Relaxed structures: ScGaAlN3

Biaxial strain was applied to ScGaAlN3 in the (110) plane. Positive strain is tensile. The atoms and the rest of the lattice relaxed, so that the only stress is the imposed one.

ScGaAlN3 (I4mm), relaxed in HSE06 (VASP):
{"group": "I4mm", "cell": {"a": 3.05, "c": 12.61}, "sites": [["Al", "2a", 0, 0, 0.0024], ["Ga", "2a", 0, 0, 0.6624], ["N", "2a", 0, 0, 0.1588], ["N", "2a", 0, 0, 0.5048], ["N", "2a", 0, 0, 0.8384], ["Sc", "2a", 0, 0, 0.3332]]}

ScGaAlN3 (I4mm), +1.5% biaxial strain in the (110) plane, relaxed in HSE06 (VASP):
{"group": "Fmm2", "cell": {"a": 4.264, "b": 4.378, "c": 12.799}, "sites": [["Al", "4a", 0, 0, 0.9975], ["Ga", "4a", 0, 0, 0.3388], ["N", "4a", 0, 0, 0.1608], ["N", "4a", 0, 0, 0.4951], ["N", "4a", 0, 0, 0.8412], ["Sc", "4a", 0, 0, 0.6666]]}

ScGaAlN3 (I4mm), +1.5% biaxial strain in the (110) plane, relaxed in PBEsol (VASP):
{"group": "Fmm2", "cell": {"a": 4.263, "b": 4.375, "c": 12.804}, "sites": [["Al", "4a", 0, 0, 0.998], ["Ga", "4a", 0, 0, 0.3381], ["N", "4a", 0, 0, 0.1604], ["N", "4a", 0, 0, 0.4953], ["N", "4a", 0, 0, 0.841], ["Sc", "4a", 0, 0, 0.6672]]}

ScGaAlN3 (I4mm), +1.5% biaxial strain in the (110) plane, relaxed in r2SCAN (VASP):
{"group": "Fmm2", "cell": {"a": 4.272, "b": 4.387, "c": 12.837}, "sites": [["Al", "4a", 0, 0, 0.9977], ["Ga", "4a", 0, 0, 0.3387], ["N", "4a", 0, 0, 0.1602], ["N", "4a", 0, 0, 0.4951], ["N", "4a", 0, 0, 0.8415], ["Sc", "4a", 0, 0, 0.6669]]}

ScGaAlN3 (I4mm), +3% biaxial strain in the (110) plane, relaxed in HSE06 (VASP):
{"group": "Fmm2", "cell": {"a": 4.218, "b": 4.443, "c": 12.989}, "sites": [["Al", "4a", 0, 0, 0.9976], ["Ga", "4a", 0, 0, 0.3406], ["N", "4a", 0, 0, 0.1593], ["N", "4a", 0, 0, 0.495], ["N", "4a", 0, 0, 0.8412], ["Sc", "4a", 0, 0, 0.6664]]}

ScGaAlN3 (I4mm), +3% biaxial strain in the (110) plane, relaxed in PBEsol (VASP):
{"group": "Fmm2", "cell": {"a": 4.218, "b": 4.44, "c": 12.993}, "sites": [["Al", "4a", 0, 0, 0.9981], ["Ga", "4a", 0, 0, 0.3398], ["N", "4a", 0, 0, 0.159], ["N", "4a", 0, 0, 0.4951], ["N", "4a", 0, 0, 0.8409], ["Sc", "4a", 0, 0, 0.6671]]}

ScGaAlN3 (I4mm), +3% biaxial strain in the (110) plane, relaxed in r2SCAN (VASP):
{"group": "Fmm2", "cell": {"a": 4.227, "b": 4.451, "c": 13.027}, "sites": [["Al", "4a", 0, 0, 0.9979], ["Ga", "4a", 0, 0, 0.3406], ["N", "4a", 0, 0, 0.1584], ["N", "4a", 0, 0, 0.4949], ["N", "4a", 0, 0, 0.8415], ["Sc", "4a", 0, 0, 0.6668]]}

ScGaAlN3 (I4mm), +4.5% biaxial strain in the (110) plane, relaxed in HSE06 (VASP):
{"group": "Fmm2", "cell": {"a": 4.174, "b": 4.508, "c": 13.178}, "sites": [["Al", "4a", 0, 0, 0.9984], ["Ga", "4a", 0, 0, 0.343], ["N", "4a", 0, 0, 0.1566], ["N", "4a", 0, 0, 0.4947], ["N", "4a", 0, 0, 0.841], ["Sc", "4a", 0, 0, 0.6663]]}

ScGaAlN3 (I4mm), +4.5% biaxial strain in the (110) plane, relaxed in PBEsol (VASP):
{"group": "Fmm2", "cell": {"a": 4.176, "b": 4.505, "c": 13.182}, "sites": [["Al", "4a", 0, 0, 0.9987], ["Ga", "4a", 0, 0, 0.3421], ["N", "4a", 0, 0, 0.1565], ["N", "4a", 0, 0, 0.4948], ["N", "4a", 0, 0, 0.8407], ["Sc", "4a", 0, 0, 0.6671]]}

ScGaAlN3 (I4mm), +4.5% biaxial strain in the (110) plane, relaxed in r2SCAN (VASP):
{"group": "Fmm2", "cell": {"a": 4.184, "b": 4.516, "c": 13.216}, "sites": [["Al", "4a", 0, 0, 0.9987], ["Ga", "4a", 0, 0, 0.3432], ["N", "4a", 0, 0, 0.1555], ["N", "4a", 0, 0, 0.4946], ["N", "4a", 0, 0, 0.8413], ["Sc", "4a", 0, 0, 0.6667]]}

ScGaAlN3 (I4mm), +4.5% biaxial strain in the (110) plane, other dimensions held, relaxed in HSE06 (VASP):
{"group": "Fmm2", "cell": {"a": 4.314, "b": 4.508, "c": 13.178}, "sites": [["Al", "4a", 0, 0, 0.9978], ["Ga", "4a", 0, 0, 0.3428], ["N", "4a", 0, 0, 0.1573], ["N", "4a", 0, 0, 0.4947], ["N", "4a", 0, 0, 0.8417], ["Sc", "4a", 0, 0, 0.6657]]}

ScGaAlN3 (I4mm), +4.5% biaxial strain in the (110) plane, other dimensions held, relaxed in PBEsol (VASP):
{"group": "Fmm2", "cell": {"a": 4.311, "b": 4.505, "c": 13.182}, "sites": [["Al", "4a", 0, 0, 0.9982], ["Ga", "4a", 0, 0, 0.3418], ["N", "4a", 0, 0, 0.1573], ["N", "4a", 0, 0, 0.4948], ["N", "4a", 0, 0, 0.8414], ["Sc", "4a", 0, 0, 0.6665]]}

ScGaAlN3 (I4mm), +4.5% biaxial strain in the (110) plane, other dimensions held, relaxed in r2SCAN (VASP):
{"group": "Fmm2", "cell": {"a": 4.322, "b": 4.516, "c": 13.216}, "sites": [["Al", "4a", 0, 0, 0.9981], ["Ga", "4a", 0, 0, 0.3429], ["N", "4a", 0, 0, 0.1563], ["N", "4a", 0, 0, 0.4947], ["N", "4a", 0, 0, 0.842], ["Sc", "4a", 0, 0, 0.6661]]}
